Relaxed structures: In4Al10GeSb13

A second Ge atom was put on Sb sites at different distances from the first, in Ge-doped In2Al5Sb7. All runs used one cell of 28 atoms, in which the atoms and the lattice relaxed.

In4Al10GeSb13 (P1), relaxed in r2SCAN:
28
Lattice="-4.4072 0.0121 -6.256 -4.4131 -0.018 6.2602 -2.1961 15.4447 3.0928" pbc="T T T"
Al -4.406 0.049 -6.226
In -6.448 2.293 -3.017
Sb -4.407 6.566 -1.621
Sb -4.399 10.877 -1.646
Ge -4.405 2.239 -1.382
Al -4.411 0.158 -0.05
Al -4.418 4.335 -0.075
In -4.406 13.206 -0.057
Al -8.823 4.45 0.004
Al -4.404 8.732 -0.045
Sb -6.598 0.042 1.508
Sb -2.221 0.048 1.505
Sb -6.604 4.512 1.502
Sb -2.225 4.511 1.496
Sb -6.608 8.819 1.497
Sb -2.2 8.81 1.492
Sb -6.603 13.265 1.697
Al -6.619 6.647 3.094
Al -2.201 6.644 3.09
Al -6.606 10.979 3.084
Al -2.197 10.962 3.084
In -6.779 2.274 3.242
Sb -4.408 6.584 4.626
Sb -4.403 10.873 4.612
Sb -4.409 2.22 4.784
Al -4.406 8.735 6.217
In -4.393 13.198 6.202
Sb -6.607 13.211 7.937

In4Al10GeSb13 (P1), relaxed in PBEsol:
28
Lattice="-4.39 0.0127 -6.231 -4.3935 -0.0221 6.2335 -2.1802 15.378 3.0737" pbc="T T T"
Al -4.391 0.053 -6.202
In -6.418 2.284 -3.01
Sb -4.386 6.535 -1.616
Sb -4.378 10.83 -1.641
Ge -4.386 2.228 -1.382
Al -4.393 0.152 -0.051
Al -4.397 4.316 -0.075
In -4.381 13.148 -0.064
Al -4.381 8.691 -0.046
Sb -6.572 0.039 1.503
Sb -2.216 0.047 1.503
Sb -6.575 4.49 1.494
Sb -2.217 4.49 1.489
Sb -6.577 8.78 1.487
Sb -2.186 8.774 1.483
Sb -6.568 13.207 1.684
Al -6.589 6.619 3.08
Al -2.186 6.617 3.077
Al -6.574 10.93 3.067
Al -2.183 10.918 3.066
In -6.749 2.263 3.222
Sb -4.386 6.548 4.603
Sb -4.379 10.824 4.591
Sb -4.389 2.207 4.751
Al -4.395 4.412 6.23
Al -4.381 8.689 6.188
In -4.364 13.137 6.17
Sb -6.571 13.153 7.894

In2Al5GeSb6 (P1), close pair, spin-polarized, relaxed in r2SCAN:
28
Lattice="-4.38 0.0333 -6.2316 -4.3751 -0.0516 6.2286 -2.1552 15.3903 3.0097" pbc="T T T"
In -6.394 2.114 -3.158
Sb -4.368 6.545 -1.654
Sb -4.36 10.864 -1.669
Ge -4.412 2.177 -1.377
Al -4.374 4.32 -0.129
Al -4.359 8.718 -0.088
In -4.354 13.186 -0.069
Al -0.1 0.037 0.117
Al -4.276 0.156 0.055
Ge -2.201 0.008 1.449
Sb -6.561 -0.001 1.493
Sb -2.194 4.425 1.462
Sb -6.548 4.467 1.465
Sb -6.546 8.793 1.459
Sb -2.17 8.77 1.453
Sb -6.571 13.245 1.652
Al -6.552 6.619 3.033
Al -2.169 6.593 3.023
Al -2.169 10.94 3.03
Al -6.538 10.965 3.033
In -6.718 2.235 3.208
Sb -4.358 6.549 4.568
Sb -4.354 10.874 4.58
Sb -4.34 2.139 4.754
In -4.335 13.325 6.023
Al -4.351 8.715 6.142
Al -4.363 4.396 6.176
Sb -6.499 13.151 7.854

In2Al5GeSb6 (P1), close pair, spin-polarized, relaxed in PBEsol:
28
Lattice="-4.3635 0.0378 -6.2065 -4.3558 -0.0625 6.2015 -2.1342 15.3213 2.9771" pbc="T T T"
In -6.363 2.108 -3.158
Sb -4.345 6.515 -1.658
Sb -4.336 10.819 -1.671
Ge -4.401 2.163 -1.382
Al -4.352 4.301 -0.139
Al -4.334 8.679 -0.099
In -4.327 13.129 -0.078
Al -0.101 0.043 0.117
Al -4.262 0.152 0.054
Ge -2.198 0.001 1.445
Sb -2.185 4.4 1.448
Sb -2.154 8.733 1.436
Sb -6.512 8.751 1.443
Sb -6.535 -0.013 1.488
Sb -6.515 4.435 1.453
Sb -6.54 13.184 1.628
Al -6.519 6.585 3.011
Al -2.152 6.565 2.999
Al -6.502 10.915 3.01
Al -2.152 10.896 3.005
In -6.69 2.217 3.192
Sb -4.333 6.508 4.537
Sb -4.327 10.821 4.553
Sb -4.313 2.117 4.718
In -4.303 13.258 5.983
Al -4.339 4.363 6.14
Al -4.323 8.666 6.104
Sb -6.455 13.085 7.802

In2Al5GeSb6 (P1), middle pair, relaxed in r2SCAN:
28
Lattice="-4.3848 0.0338 -6.236 -4.376 -0.0577 6.2299 -2.1461 15.3513 3.0025" pbc="T T T"
In -6.41 2.326 -3.033
Sb -4.362 6.521 -1.69
Sb -4.354 10.798 -1.694
Ge -4.377 2.228 -1.39
Al -4.385 0.166 -0.05
Al -4.368 4.349 -0.098
Al -4.353 8.662 -0.086
In -4.352 13.131 -0.128
Al -8.764 0.053 0.017
Sb -6.562 8.701 1.439
Sb -2.146 8.702 1.44
Sb -6.562 0.019 1.511
Sb -2.211 0.02 1.513
Sb -6.563 4.498 1.459
Sb -2.176 4.501 1.46
Sb -6.538 13.166 1.634
Al -6.533 10.875 3.003
Al -2.161 10.872 3.004
Al -6.411 6.601 3.129
Al -2.303 6.605 3.131
In -6.715 2.29 3.201
Sb -4.347 10.721 4.548
Ge -4.357 6.503 4.563
Sb -4.372 2.229 4.774
Al -4.362 4.567 6.114
Al -4.346 8.494 6.054
In -4.329 13.068 6.098
Sb -6.529 13.092 7.845

In2Al5GeSb6 (P1), middle pair, relaxed in PBEsol:
28
Lattice="-4.3675 0.0387 -6.2139 -4.3611 -0.0624 6.2095 -2.139 15.2655 2.9801" pbc="T T T"
Al -4.371 0.121 -6.186
In -6.387 2.32 -3.024
Sb -4.346 6.483 -1.699
Sb -4.338 10.736 -1.695
Ge -4.358 2.22 -1.395
Al -4.355 4.33 -0.099
Al -4.338 8.608 -0.088
In -4.335 13.056 -0.135
Al -4.369 0.167 -0.048
Sb -2.169 4.475 1.449
Sb -6.542 8.653 1.426
Sb -2.135 8.654 1.427
Sb -6.535 0.016 1.512
Sb -2.206 0.019 1.514
Sb -6.541 4.472 1.45
Sb -6.512 13.095 1.619
Al -6.509 10.815 2.989
Al -2.157 10.814 2.989
Al -6.39 6.567 3.115
Al -2.294 6.57 3.116
In -6.688 2.277 3.189
Ge -4.341 6.457 4.536
Sb -4.333 10.657 4.531
Sb -4.355 2.213 4.747
Al -4.333 8.437 6.029
Al -4.349 4.535 6.093
In -4.313 12.991 6.073
Sb -6.506 13.018 7.808

In2Al5GeSb6 (P1), far pair, relaxed in r2SCAN:
28
Lattice="-4.4114 0.0327 -6.2372 -4.3932 -0.038 6.2246 -2.1872 15.2859 3.0252" pbc="T T T"
Al -4.412 0.043 -6.219
In -6.44 2.323 -3.033
Sb -4.42 6.55 -1.654
Sb -4.417 10.72 -1.687
Ge -4.406 2.23 -1.397
Al -4.401 0.162 -0.053
Al -4.396 4.346 -0.106
In -4.392 13.044 -0.107
Al -4.258 8.662 0.031
Sb -6.596 8.723 1.415
Ge -2.196 8.698 1.442
Sb -6.594 0.013 1.483
Sb -2.217 0.036 1.494
Sb -6.592 4.475 1.456
Sb -2.216 4.514 1.471
Sb -6.592 13.115 1.632
Al -2.184 6.75 2.99
Al -2.189 10.674 2.956
Al -6.587 10.844 3.049
Al -6.594 6.613 3.07
In -6.758 2.258 3.197
Sb -4.373 10.702 4.548
Sb -4.372 6.548 4.565
Sb -4.397 2.174 4.738
In -4.379 13.028 6.129
Al -4.394 4.414 6.194
Al -4.52 8.641 6.265
Sb -6.587 12.978 7.858

In2Al5GeSb6 (P1), far pair, relaxed in PBEsol:
28
Lattice="-4.3981 0.0384 -6.2121 -4.3746 -0.0415 6.1957 -2.1817 15.2137 2.9996" pbc="T T T"
Al -4.4 0.053 -6.192
In -6.417 2.319 -3.028
Sb -4.41 6.523 -1.655
Sb -4.41 10.671 -1.69
Ge -4.391 2.22 -1.399
Al -4.384 0.159 -0.054
Al -4.382 4.331 -0.111
In -4.378 12.983 -0.119
Al -4.243 8.621 0.023
Sb -6.569 4.457 1.445
Sb -6.572 8.685 1.392
Ge -2.188 8.659 1.424
Sb -6.569 0.013 1.478
Sb -2.212 0.033 1.494
Sb -2.214 4.493 1.465
Sb -6.57 13.052 1.611
Al -2.183 10.626 2.933
Al -2.174 6.722 2.972
Al -6.564 10.792 3.029
Al -6.57 6.59 3.052
In -6.731 2.251 3.175
Sb -4.353 6.511 4.535
Sb -4.355 10.646 4.521
Sb -4.379 2.161 4.705
In -4.362 12.961 6.093
Al -4.38 4.389 6.164
Al -4.499 8.592 6.231
Sb -6.564 12.916 7.811

In2Al5Sb7 (P1), relaxed in r2SCAN:
28
Lattice="-4.4445 0.0027 -6.2767 -4.4377 -0.0174 6.2718 -2.1931 15.5308 3.111" pbc="T T T"
Al -4.446 0.002 -6.258
In -6.656 2.287 -3.141
Sb -4.431 6.652 -1.63
Sb -4.426 10.935 -1.649
Sb -4.437 2.243 -1.431
Al -4.443 -0.008 0.016
Al -4.434 4.503 -0.013
Al -4.424 8.806 -0.03
In -8.856 13.232 -0.023
In -4.415 13.24 -0.02
Sb -6.666 -0.015 1.501
Sb -2.225 -0.007 1.503
Sb -6.657 4.584 1.498
Sb -2.216 4.591 1.5
Sb -6.646 8.87 1.503
Sb -2.205 8.877 1.505
Sb -6.638 13.278 1.687
In -6.652 2.277 3.134
Al -6.647 6.711 3.109
Al -2.206 6.718 3.112
Al -6.641 11.014 3.113
Al -2.2 11.021 3.115
Sb -4.428 6.642 4.644
Sb -4.423 10.925 4.625
Sb -4.434 2.233 4.843
Al -4.42 8.796 6.244
Al -4.431 4.493 6.262
Sb -6.635 13.268 7.961

In2Al5Sb7 (P1), relaxed in PBEsol:
28
Lattice="-4.4307 0.0033 -6.2477 -4.4217 -0.021 6.2412 -2.1797 15.4637 3.0904" pbc="T T T"
Al -4.434 0.004 -6.229
In -6.631 2.278 -3.128
Sb -4.414 6.62 -1.627
Sb -4.408 10.887 -1.645
Sb -4.421 2.232 -1.43
Al -4.429 -0.009 0.015
Al -4.419 4.481 -0.014
Al -4.405 8.764 -0.032
In -8.819 13.172 -0.03
In -4.393 13.181 -0.027
Sb -6.635 4.561 1.49
Sb -2.209 4.57 1.493
Sb -6.621 8.832 1.491
Sb -2.194 8.841 1.494
Sb -6.61 13.221 1.669
In -6.627 2.266 3.116
Al -6.622 6.683 3.093
Al -2.195 6.692 3.097
Al -6.615 10.967 3.094
Al -2.188 10.976 3.097
Sb -4.41 6.608 4.618
Sb -4.404 10.875 4.599
Sb -8.826 15.445 4.586
Sb -4.4 15.454 4.589
Sb -4.416 2.22 4.815
Al -4.414 4.469 6.231
Al -4.401 8.752 6.213
Sb -6.605 13.208 7.914
